Crystal record: AlB5N3Sb3 (Amm2)

This crystal was built from AlB5N3As3 (Amm2; itself made from BN by substitution) by replacing As by Sb.

r2SCAN+rVV10: meta-GGA DFT (VASP), gave the structure
HSE06: hybrid DFT (VASP), at the r2SCAN+rVV10 geometry

Computing times, on virtual CPUs of a shared Intel Xeon server
Method | k-points | One run
r2SCAN+rVV10 (VASP) | 10×10×5 | 3.5 min on 4 CPUs
OFR2 (VASP) | 10×10×5 | 3.9 min on 2 CPUs
SCAN (VASP) | 10×10×5 | 8.7 min on 2 CPUs
HSE06 (VASP) | 12×12×6 | 2.8 h on 16 CPUs
One run is the wall time to compute the 12-atom cell from scratch, at fixed geometry with those k-points, plus any analysis of its bands, orbitals and charges, which differs between methods. HSE06 (VASP) takes its exact exchange from every second k-point along each axis.

The cell's proportions changed by 42% as it relaxed. A machine-learned potential finds that this structure, once disturbed, distorts and gains at least 455 meV per atom. HSE06 tends to make a metal's bands too wide and its moments too large, so a GGA is often nearer to measurement. The density of states is a broadened average over interpolated bands, and can be 20% or more from the value at the Fermi level itself.

The crystal is orthorhombic, Amm2 (No. 38), with a = 6.173 Å, b = 2.673 Å, c = 21.970 Å. Its sites are B 2a (0, 0, 0.0196), 2b (1/2, 0, 0.5437), 2a (0, 0, 0.3230), 2b (1/2, 0, 0.9460), 2a (0, 0, 0.6136); N 2a (0, 0, 0.5497), 2b (1/2, 0, 0.4760), 2b (1/2, 0, 0.0742); Al 2b (1/2, 0, 0.1608); Sb 2a (0, 0, 0.9187), 2b (1/2, 0, 0.8391), 2a (0, 0, 0.2022).

Formation energy (eV/atom): r2SCAN+rVV10 gives 0.244
Volume per atom (Å³): r2SCAN+rVV10 gives 15.10
Density of states within 0.4 eV of E_F (states/eV per atom): r2SCAN+rVV10 gives 0.23, HSE06 gives 0.15

It has no band gap in r2SCAN+rVV10, and the states at the Fermi level are mainly Sb p and B p. It has none in HSE06 either. With 14×14×6 k-points in place of 10×10×5, r2SCAN+rVV10 gives a density of states within 0.4 eV of E_F of 0.20 states/eV per atom.

In r2SCAN+rVV10 it is unstable against its elements.